Crystal record: Li3Hg2In3SeS7 (P1)

This crystal was modelled from Ag3Hg2In3Te8 (P-4) by replacing Te by Se, then replacing Ag by Li, then replacing 87.5% of the Se by S in an ordered pattern.

How was it computed?
Structure relaxed by HSE06 in our DFT code. Relaxed separately: r2SCAN (our DFT code).

Computing times, on virtual CPUs of a shared AMD EPYC server
Method | k-points | One run
HSE06 (our DFT code) | 3×3×2 | 1.7 min on 2 CPUs
r2SCAN (our DFT code) | 5×5×3 | 2.3 min on 2 CPUs
TPSS (VASP) | 5×5×3 | not given
HISS (our DFT code) | 3×3×2 | 1.8 min on 2 CPUs
One run is the wall time to compute the 16-atom cell from scratch, at fixed geometry with those k-points, plus any analysis of its bands, orbitals and charges, which differs between methods. Semilocal runs correct the energies, forces and stresses of HSE06 (our DFT code) and HISS (our DFT code) for a coarse k-mesh, and a single run's time leaves them out.

Spin-orbit coupling is left out of the properties listed below, though the crystal holds Hg. The formation energy's elemental references include the S8 molecule. The HSE06 k-mesh is coarse, which can put its gap about 0.05 eV off.

Where are the atoms?
Triclinic, P1 (No. 1), with a = 5.795 Å, b = 5.816 Å, c = 11.391 Å, α = 90.2°, β = 90.0°, γ = 90.0°
Li (0.011, 0.011, 0.0081), (0.497, 0.999, 0.2447), (0.011, 0.488, 0.7489)
In (0.497, 0.495, 0.0024), (0.497, 0.004, 0.7533), (0.997, 0.500, 0.2457)
S (0.249, 0.748, 0.1245), (0.748, 0.246, 0.1249), (0.247, 0.248, 0.8785), (0.746, 0.754, 0.3644), (0.748, 0.253, 0.6321), (0.248, 0.248, 0.3648), (0.246, 0.752, 0.6325)
Se (0.766, 0.751, 0.8782)
Hg (0.996, 0.001, 0.4989), (0.497, 0.503, 0.4980)

What is known of its stability?
At 0 K, PBEsol in our DFT code finds no imaginary vibration at the zone centre. Its HSE06 energy of mixing from Li3Hg2In3Se8 and Li3Hg2In3S8 in the P-4 structure is +5 meV/atom.

What does the calculation predict?
Band gap (eV): HSE06 gives 2.29, r2SCAN gives 1.72
Formation energy (eV/atom): HSE06 gives −0.859, r2SCAN gives −0.905
Volume per atom (Å³): HSE06 gives 24.00, r2SCAN gives 24.01
Bulk modulus (GPa): HSE06 gives 43, r2SCAN gives 43

In HSE06 the gap is direct.